Hf2Ti2BiSb (I4mm)

This crystal was modelled from Zr2Ti2BiSb (I4mm) by replacing Zr by Hf.

Method
PBEsol: plane-wave DFT (our DFT code), gave the structure
HSE06: hybrid DFT (our DFT code), relaxed for itself
SevenNet-0: machine-learned potential, relaxed for itself
r2SCAN: meta-GGA DFT (our DFT code), relaxed for itself

Computing times, on virtual CPUs of a shared AMD EPYC server
Method | k-points | One run
PBEsol (our DFT code) | 9×9×9 | 56 s on 1 CPU
r2SCAN (our DFT code) | 9×9×9 | 53 s on 1 CPU
r2SCAN-L (VASP) | 9×9×9 | not given
HSE06 (our DFT code) | 7×7×7 | 62 s on 6 CPUs
SevenNet-0 | n/a | under 1 s on 1 CPU
PBEsol+DMFT (w2dynamics) | 10×10×10 | not given
One run is the wall time to compute the 6-atom cell from scratch, at fixed geometry with those k-points, plus any analysis of its bands, orbitals and charges, which differs between methods. DMFT's k-points and times are for primitive cells, which can have fewer atoms, and one run covers its bands and all the iterations of its loop.

PBEsol: This metal's shear constants change too much with the k-mesh or smearing to give. HSE06 tends to make a metal's bands too wide and its moments too large, so a GGA is often nearer to measurement. The density of states is a broadened average over interpolated bands, and can be 20% or more from the value at the Fermi level itself.

Structure
The crystal is tetragonal (I4mm). Its primitive cell in extended XYZ format, in Å:
6
Lattice="0 -3.9536 0 -3.9536 0 0 1.9768 -1.9768 -7.7572" pbc="T T T"
Ti -1.977 -3.954 -5.073
Ti 0 -1.977 -5.073
Hf 0 -3.954 -0.003
Hf -1.977 -1.977 -2.183
Sb 0 -3.954 -7.055
Bi 0 -3.954 -2.989

Properties
Property | Method and value
Formation energy (eV/atom) | PBEsol gives −0.379, HSE06 gives −0.430, SevenNet-0 gives −0.376, r2SCAN gives −0.387
Volume per atom (Å³) | PBEsol gives 20.21, HSE06 gives 20.60, SevenNet-0 gives 21.09, r2SCAN gives 20.72
Bulk modulus (GPa) | PBEsol gives 123, HSE06 gives 123, SevenNet-0 gives 113
Density of states at E_F (states/eV per atom) | PBEsol gives 0.61, HSE06 gives 0.45, r2SCAN gives 0.59
Highest phonon at Γ (cm⁻¹) | PBEsol gives 301, HSE06 gives 301, SevenNet-0 gives 228, r2SCAN gives 297

It has no band gap in PBEsol, and the states at the Fermi level are mainly Ti d and Hf d. It has none in HSE06 either. Dynamical mean-field theory (PBEsol+DMFT in w2dynamics; U = 3.7 eV and J = 0.57 eV on Ti d; a static U of 2 eV on Sb p) describes the paramagnet at 600 K. Such results depend on U and J, and some true Mott insulators stay metals. The paramagnet is a Fermi liquid. It has a mass enhancement of 1.2 and no large unscreened d moment.

Stability
At 0 K, PBEsol finds no imaginary vibration at the zone centre, though SevenNet-0 finds it unstable, with imaginary vibration in a supercell of 24 atoms (down to 36i cm⁻¹).